Relaxed structures: In2AlAs3

A uniaxial stress strained In2AlAs3 along [110]. Positive strain is tensile. Indices refer to the conventional cell of the ordered crystal (I-4m2). On the cubic axes of the simpler crystal in which Al and In aren't told apart, [110] is of the type <100>. The atoms and the rest of the lattice relaxed, so that the only stress is the imposed one.

In2AlAs3 (I-4m2), relaxed in rev-vdW-DF2 (CP2K):
{"group": "I-4m2", "cell": {"a": 4.26, "c": 18.091}, "sites": [["Al", "2c", 0, 0.5, 0.25], ["As", "2a", 0, 0, 0], ["As", "4e", 0, 0, 0.3238], ["In", "4f", 0, 0.5, 0.5876]]}

In2AlAs3 (I-4m2), -1% uniaxial strain along [110], relaxed in r2SCAN (VASP):
{"group": "F222", "cell": {"a": 5.898, "b": 5.978, "c": 17.952}, "sites": [["Al", "4c", 0.25, 0.25, 0.25], ["As", "4a", 0, 0, 0], ["As", "8g", 0, 0, 0.3242], ["In", "8h", 0.25, 0.25, 0.5874]]}

In2AlAs3 (I-4m2), -1% uniaxial strain along [110], relaxed in PBEsol (VASP):
{"group": "F222", "cell": {"a": 5.894, "b": 5.974, "c": 17.884}, "sites": [["Al", "4c", 0.25, 0.25, 0.25], ["As", "4a", 0, 0, 0], ["As", "8g", 0, 0, 0.3245], ["In", "8h", 0.25, 0.25, 0.5873]]}

In2AlAs3 (I-4m2), -2% uniaxial strain along [110], relaxed in r2SCAN (VASP):
{"group": "F222", "cell": {"a": 5.839, "b": 5.999, "c": 18.017}, "sites": [["Al", "4c", 0.25, 0.25, 0.25], ["As", "4a", 0, 0, 0], ["As", "8g", 0, 0, 0.3242], ["In", "8h", 0.25, 0.25, 0.5874]]}

In2AlAs3 (I-4m2), -2% uniaxial strain along [110], relaxed in PBEsol (VASP):
{"group": "F222", "cell": {"a": 5.834, "b": 5.995, "c": 17.951}, "sites": [["Al", "4c", 0.25, 0.25, 0.25], ["As", "4a", 0, 0, 0], ["As", "8g", 0, 0, 0.3246], ["In", "8h", 0.25, 0.25, 0.5873]]}

In2AlAs3 (I-4m2), -3% uniaxial strain along [110], relaxed in r2SCAN (VASP):
{"group": "F222", "cell": {"a": 5.779, "b": 6.02, "c": 18.084}, "sites": [["Al", "4c", 0.25, 0.25, 0.25], ["As", "4a", 0, 0, 0], ["As", "8g", 0, 0, 0.3242], ["In", "8h", 0.25, 0.25, 0.5874]]}

In2AlAs3 (I-4m2), -3% uniaxial strain along [110], relaxed in PBEsol (VASP):
{"group": "F222", "cell": {"a": 5.775, "b": 6.016, "c": 18.019}, "sites": [["Al", "4c", 0.25, 0.25, 0.25], ["As", "4a", 0, 0, 0], ["As", "8g", 0, 0, 0.3246], ["In", "8h", 0.25, 0.25, 0.5872]]}

In2AlAs3 (I-4m2), -3% uniaxial strain along [110], relaxed in rev-vdW-DF2 (CP2K):
{"group": "F222", "cell": {"a": 5.844, "b": 6.092, "c": 18.295}, "sites": [["Al", "4c", 0.25, 0.25, 0.25], ["As", "4a", 0, 0, 0], ["As", "8g", 0, 0, 0.3239], ["In", "8h", 0.25, 0.25, 0.5876]]}

In2AlAs3 (I-4m2), -3% uniaxial strain along [110], other dimensions held, relaxed in r2SCAN (VASP):
{"group": "F222", "cell": {"a": 5.779, "b": 5.958, "c": 17.889}, "sites": [["Al", "4c", 0.25, 0.25, 0.25], ["As", "4a", 0, 0, 0], ["As", "8g", 0, 0, 0.3241], ["In", "8h", 0.25, 0.25, 0.5874]]}

In2AlAs3 (I-4m2), -3% uniaxial strain along [110], other dimensions held, relaxed in PBEsol (VASP):
{"group": "F222", "cell": {"a": 5.775, "b": 5.953, "c": 17.818}, "sites": [["Al", "4c", 0.25, 0.25, 0.25], ["As", "4a", 0, 0, 0], ["As", "8g", 0, 0, 0.3244], ["In", "8h", 0.25, 0.25, 0.5873]]}
